Relaxed structures: Cs2SrMgBi2

In Cs2SrMgBi2, every Cs atom was replaced by Na, K or Rb. Each began in the structure of Cs2SrMgBi2, and the atoms and the lattice relaxed within its symmetry.

Cs2SrMgBi2 (P-4m2), relaxed in AM05 (VASP):
{"group": "P-4m2", "cell": {"a": 5.368, "c": 9.11}, "sites": [["Bi", "2g", 0, 0.5, 0.8028], ["Cs", "2g", 0, 0.5, 0.3531], ["Mg", "1b", 0.5, 0.5, 0], ["Sr", "1a", 0, 0, 0]]}

Cs2SrMgBi2 (P-4m2), relaxed in MS-B86bl (VASP):
{"group": "P-4m2", "cell": {"a": 5.464, "c": 9.365}, "sites": [["Bi", "2g", 0, 0.5, 0.807], ["Cs", "2g", 0, 0.5, 0.3539], ["Mg", "1b", 0.5, 0.5, 0], ["Sr", "1a", 0, 0, 0]]}

Cs2SrMgBi2 (P-4m2), relaxed in PBE0 (our DFT code):
{"group": "P-4m2", "cell": {"a": 5.393, "c": 9.15}, "sites": [["Bi", "2g", 0, 0.5, 0.8037], ["Cs", "2g", 0, 0.5, 0.356], ["Mg", "1b", 0.5, 0.5, 0], ["Sr", "1a", 0, 0, 0]]}

Cs2SrMgBi2 (P-4m2), relaxed in LDA (SIESTA):
{"group": "P-4m2", "cell": {"a": 5.252, "c": 8.856}, "sites": [["Bi", "2g", 0, 0.5, 0.7969], ["Cs", "2g", 0, 0.5, 0.3584], ["Mg", "1b", 0.5, 0.5, 0], ["Sr", "1a", 0, 0, 0]]}

Na2SrMgBi2 (P-4m2), relaxed in PBEsol (our DFT code):
{"group": "P-4m2", "cell": {"a": 5.019, "c": 8.064}, "sites": [["Bi", "2g", 0, 0.5, 0.7597], ["Mg", "1b", 0.5, 0.5, 0], ["Na", "2g", 0, 0.5, 0.3652], ["Sr", "1a", 0, 0, 0]]}

Na2SrMgBi2 (P-4m2), relaxed in r2SCAN (our DFT code):
{"group": "P-4m2", "cell": {"a": 5.084, "c": 8.09}, "sites": [["Bi", "2g", 0, 0.5, 0.7616], ["Mg", "1b", 0.5, 0.5, 0], ["Na", "2g", 0, 0.5, 0.3683], ["Sr", "1a", 0, 0, 0]]}

Na2SrMgBi2 (P-4m2), relaxed in AM05 (VASP):
{"group": "P-4m2", "cell": {"a": 5.04, "c": 8.098}, "sites": [["Bi", "2g", 0, 0.5, 0.76], ["Mg", "1b", 0.5, 0.5, 0], ["Na", "2g", 0, 0.5, 0.3634], ["Sr", "1a", 0, 0, 0]]}

Na2SrMgBi2 (P-4m2), relaxed in MS-B86bl (VASP):
{"group": "P-4m2", "cell": {"a": 5.089, "c": 8.205}, "sites": [["Bi", "2g", 0, 0.5, 0.761], ["Mg", "1b", 0.5, 0.5, 0], ["Na", "2g", 0, 0.5, 0.3639], ["Sr", "1a", 0, 0, 0]]}

Na2SrMgBi2 (P-4m2), relaxed in PBE0 (our DFT code):
{"group": "P-4m2", "cell": {"a": 5.074, "c": 8.092}, "sites": [["Bi", "2g", 0, 0.5, 0.7616], ["Mg", "1b", 0.5, 0.5, 0], ["Na", "2g", 0, 0.5, 0.3679], ["Sr", "1a", 0, 0, 0]]}

Na2SrMgBi2 (P-4m2), relaxed in LDA (SIESTA):
{"group": "P-4m2", "cell": {"a": 4.944, "c": 7.969}, "sites": [["Bi", "2g", 0, 0.5, 0.7562], ["Mg", "1b", 0.5, 0.5, 0], ["Na", "2g", 0, 0.5, 0.365], ["Sr", "1a", 0, 0, 0]]}

K2SrMgBi2 (P-4m2), relaxed in PBEsol (our DFT code):
{"group": "P-4m2", "cell": {"a": 5.195, "c": 8.515}, "sites": [["Bi", "2g", 0, 0.5, 0.782], ["K", "2g", 0, 0.5, 0.3581], ["Mg", "1b", 0.5, 0.5, 0], ["Sr", "1a", 0, 0, 0]]}

K2SrMgBi2 (P-4m2), relaxed in r2SCAN (our DFT code):
{"group": "P-4m2", "cell": {"a": 5.256, "c": 8.574}, "sites": [["Bi", "2g", 0, 0.5, 0.7835], ["K", "2g", 0, 0.5, 0.3589], ["Mg", "1b", 0.5, 0.5, 0], ["Sr", "1a", 0, 0, 0]]}

K2SrMgBi2 (P-4m2), relaxed in AM05 (VASP):
{"group": "P-4m2", "cell": {"a": 5.225, "c": 8.581}, "sites": [["Bi", "2g", 0, 0.5, 0.7833], ["K", "2g", 0, 0.5, 0.3561], ["Mg", "1b", 0.5, 0.5, 0], ["Sr", "1a", 0, 0, 0]]}

K2SrMgBi2 (P-4m2), relaxed in MS-B86bl (VASP):
{"group": "P-4m2", "cell": {"a": 5.323, "c": 8.765}, "sites": [["Bi", "2g", 0, 0.5, 0.7874], ["K", "2g", 0, 0.5, 0.3581], ["Mg", "1b", 0.5, 0.5, 0], ["Sr", "1a", 0, 0, 0]]}

K2SrMgBi2 (P-4m2), relaxed in PBE0 (our DFT code):
{"group": "P-4m2", "cell": {"a": 5.247, "c": 8.602}, "sites": [["Bi", "2g", 0, 0.5, 0.784], ["K", "2g", 0, 0.5, 0.3589], ["Mg", "1b", 0.5, 0.5, 0], ["Sr", "1a", 0, 0, 0]]}

K2SrMgBi2 (P-4m2), relaxed in LDA (SIESTA):
{"group": "P-4m2", "cell": {"a": 5.105, "c": 8.386}, "sites": [["Bi", "2g", 0, 0.5, 0.7773], ["K", "2g", 0, 0.5, 0.3584], ["Mg", "1b", 0.5, 0.5, 0], ["Sr", "1a", 0, 0, 0]]}

Rb2SrMgBi2 (P-4m2), relaxed in PBEsol (our DFT code):
{"group": "P-4m2", "cell": {"a": 5.265, "c": 8.723}, "sites": [["Bi", "2g", 0, 0.5, 0.7907], ["Mg", "1b", 0.5, 0.5, 0], ["Rb", "2g", 0, 0.5, 0.3566], ["Sr", "1a", 0, 0, 0]]}

Rb2SrMgBi2 (P-4m2), relaxed in r2SCAN (our DFT code):
{"group": "P-4m2", "cell": {"a": 5.331, "c": 8.813}, "sites": [["Bi", "2g", 0, 0.5, 0.7929], ["Mg", "1b", 0.5, 0.5, 0], ["Rb", "2g", 0, 0.5, 0.3575], ["Sr", "1a", 0, 0, 0]]}

Rb2SrMgBi2 (P-4m2), relaxed in AM05 (VASP):
{"group": "P-4m2", "cell": {"a": 5.298, "c": 8.81}, "sites": [["Bi", "2g", 0, 0.5, 0.7926], ["Mg", "1b", 0.5, 0.5, 0], ["Rb", "2g", 0, 0.5, 0.3543], ["Sr", "1a", 0, 0, 0]]}

Rb2SrMgBi2 (P-4m2), relaxed in MS-B86bl (VASP):
{"group": "P-4m2", "cell": {"a": 5.398, "c": 9.021}, "sites": [["Bi", "2g", 0, 0.5, 0.7968], ["Mg", "1b", 0.5, 0.5, 0], ["Rb", "2g", 0, 0.5, 0.356], ["Sr", "1a", 0, 0, 0]]}

Rb2SrMgBi2 (P-4m2), relaxed in PBE0 (our DFT code):
{"group": "P-4m2", "cell": {"a": 5.32, "c": 8.836}, "sites": [["Bi", "2g", 0, 0.5, 0.7932], ["Mg", "1b", 0.5, 0.5, 0], ["Rb", "2g", 0, 0.5, 0.3569], ["Sr", "1a", 0, 0, 0]]}

Rb2SrMgBi2 (P-4m2), relaxed in LDA (SIESTA):
{"group": "P-4m2", "cell": {"a": 5.182, "c": 8.597}, "sites": [["Bi", "2g", 0, 0.5, 0.7869], ["Mg", "1b", 0.5, 0.5, 0], ["Rb", "2g", 0, 0.5, 0.3576], ["Sr", "1a", 0, 0, 0]]}

Rb2SrMgBi2 (P-4m2), held on the lattice of Cs2SrMgBi2, relaxed in HSE06 (our DFT code):
{"group": "P-4m2", "cell": {"a": 5.396, "c": 9.156}, "sites": [["Bi", "2g", 0, 0.5, 0.7994], ["Mg", "1b", 0.5, 0.5, 0], ["Rb", "2g", 0, 0.5, 0.3526], ["Sr", "1a", 0, 0, 0]]}

Rb2SrMgBi2 (P-4m2), held on the lattice of Cs2SrMgBi2, relaxed in PBEsol (our DFT code):
{"group": "P-4m2", "cell": {"a": 5.33, "c": 8.983}, "sites": [["Bi", "2g", 0, 0.5, 0.7959], ["Mg", "1b", 0.5, 0.5, 0], ["Rb", "2g", 0, 0.5, 0.3539], ["Sr", "1a", 0, 0, 0]]}

Rb2SrMgBi2 (P-4m2), held on the lattice of Cs2SrMgBi2, relaxed in r2SCAN (our DFT code):
{"group": "P-4m2", "cell": {"a": 5.403, "c": 9.14}, "sites": [["Bi", "2g", 0, 0.5, 0.7988], ["Mg", "1b", 0.5, 0.5, 0], ["Rb", "2g", 0, 0.5, 0.3537], ["Sr", "1a", 0, 0, 0]]}

Rb2SrMgBi2 (P-4m2), held on the lattice of Cs2SrMgBi2, relaxed in AM05 (VASP):
{"group": "P-4m2", "cell": {"a": 5.368, "c": 9.109}, "sites": [["Bi", "2g", 0, 0.5, 0.7985], ["Mg", "1b", 0.5, 0.5, 0], ["Rb", "2g", 0, 0.5, 0.3493], ["Sr", "1a", 0, 0, 0]]}

Rb2SrMgBi2 (P-4m2), held on the lattice of Cs2SrMgBi2, relaxed in MS-B86bl (VASP):
{"group": "P-4m2", "cell": {"a": 5.464, "c": 9.373}, "sites": [["Bi", "2g", 0, 0.5, 0.8034], ["Mg", "1b", 0.5, 0.5, 0], ["Rb", "2g", 0, 0.5, 0.3492], ["Sr", "1a", 0, 0, 0]]}

Rb2SrMgBi2 (P-4m2), held on the lattice of Cs2SrMgBi2, relaxed in PBE0 (our DFT code):
{"group": "P-4m2", "cell": {"a": 5.393, "c": 9.151}, "sites": [["Bi", "2g", 0, 0.5, 0.7992], ["Mg", "1b", 0.5, 0.5, 0], ["Rb", "2g", 0, 0.5, 0.3525], ["Sr", "1a", 0, 0, 0]]}

Rb2SrMgBi2 (P-4m2), held on the lattice of Cs2SrMgBi2, relaxed in LDA (SIESTA):
{"group": "P-4m2", "cell": {"a": 5.252, "c": 8.857}, "sites": [["Bi", "2g", 0, 0.5, 0.792], ["Mg", "1b", 0.5, 0.5, 0], ["Rb", "2g", 0, 0.5, 0.356], ["Sr", "1a", 0, 0, 0]]}
